Relaxed structures: LaCoSi3

In LaCoSi3, every Si atom was replaced by Ga or Ge. Each began in the structure of LaCoSi3, and the atoms and the lattice relaxed within its symmetry.

LaCoSi3 (I4mm), relaxed in LAK (VASP):
{"group": "I4mm", "cell": {"a": 4.189, "c": 9.683}, "sites": [["Co", "2a", 0, 0, 0.656], ["La", "2a", 0, 0, 0.0018], ["Si", "2a", 0, 0, 0.4164], ["Si", "4b", 0, 0.5, 0.258]]}

LaCoSi3 (I4mm), relaxed in LDA (CP2K):
{"group": "I4mm", "cell": {"a": 4.124, "c": 9.515}, "sites": [["Co", "2a", 0, 0, 0.6575], ["La", "2a", 0, 0, 0], ["Si", "2a", 0, 0, 0.4213], ["Si", "4b", 0, 0.5, 0.2556]]}

LaCoGa3 (I4mm), relaxed in PBEsol (our DFT code):
{"group": "I4mm", "cell": {"a": 4.243, "c": 10.149}, "sites": [["Co", "2a", 0, 0, 0.6477], ["Ga", "2a", 0, 0, 0.4202], ["Ga", "4b", 0, 0.5, 0.255], ["La", "2a", 0, 0, 0.0122]]}

LaCoGa3 (I4mm), relaxed in LAK (VASP):
{"group": "I4mm", "cell": {"a": 4.34, "c": 10.412}, "sites": [["Co", "2a", 0, 0, 0.648], ["Ga", "2a", 0, 0, 0.4198], ["Ga", "4b", 0, 0.5, 0.2552], ["La", "2a", 0, 0, 0.0119]]}

LaCoGa3 (I4mm), relaxed in LDA (CP2K):
{"group": "I4mm", "cell": {"a": 4.236, "c": 9.983}, "sites": [["Co", "2a", 0, 0, 0.6503], ["Ga", "2a", 0, 0, 0.4208], ["Ga", "4b", 0, 0.5, 0.2542], ["La", "2a", 0, 0, 0.0107]]}

LaCoGe3 (I4mm), relaxed in LAK (VASP):
{"group": "I4mm", "cell": {"a": 4.39, "c": 9.973}, "sites": [["Co", "2a", 0, 0, 0.6608], ["Ge", "2a", 0, 0, 0.4277], ["Ge", "4b", 0, 0.5, 0.2534], ["La", "2a", 0, 0, 0.9949]]}

LaCoGe3 (I4mm), relaxed in LDA (CP2K):
{"group": "I4mm", "cell": {"a": 4.279, "c": 9.723}, "sites": [["Co", "2a", 0, 0, 0.6609], ["Ge", "2a", 0, 0, 0.4287], ["Ge", "4b", 0, 0.5, 0.2525], ["La", "2a", 0, 0, 0.9955]]}

LaCoGa3 (I4mm), held on the lattice of LaCoSi3, relaxed in r2SCAN (our DFT code):
{"group": "I4mm", "cell": {"a": 4.168, "c": 9.642}, "sites": [["Co", "2a", 0, 0, 0.6483], ["Ga", "2a", 0, 0, 0.4157], ["Ga", "4b", 0, 0.5, 0.2566], ["La", "2a", 0, 0, 0.0131]]}

LaCoGa3 (I4mm), held on the lattice of LaCoSi3, relaxed in PBEsol (our DFT code):
{"group": "I4mm", "cell": {"a": 4.136, "c": 9.568}, "sites": [["Co", "2a", 0, 0, 0.648], ["Ga", "2a", 0, 0, 0.4153], ["Ga", "4b", 0, 0.5, 0.2568], ["La", "2a", 0, 0, 0.0131]]}

LaCoGa3 (I4mm), held on the lattice of LaCoSi3, relaxed in LAK (VASP):
{"group": "I4mm", "cell": {"a": 4.189, "c": 9.683}, "sites": [["Co", "2a", 0, 0, 0.6475], ["Ga", "2a", 0, 0, 0.4143], ["Ga", "4b", 0, 0.5, 0.2573], ["La", "2a", 0, 0, 0.0137]]}

LaCoGa3 (I4mm), held on the lattice of LaCoSi3, relaxed in LDA (CP2K):
{"group": "I4mm", "cell": {"a": 4.124, "c": 9.515}, "sites": [["Co", "2a", 0, 0, 0.6492], ["Ga", "2a", 0, 0, 0.4157], ["Ga", "4b", 0, 0.5, 0.2565], ["La", "2a", 0, 0, 0.0123]]}
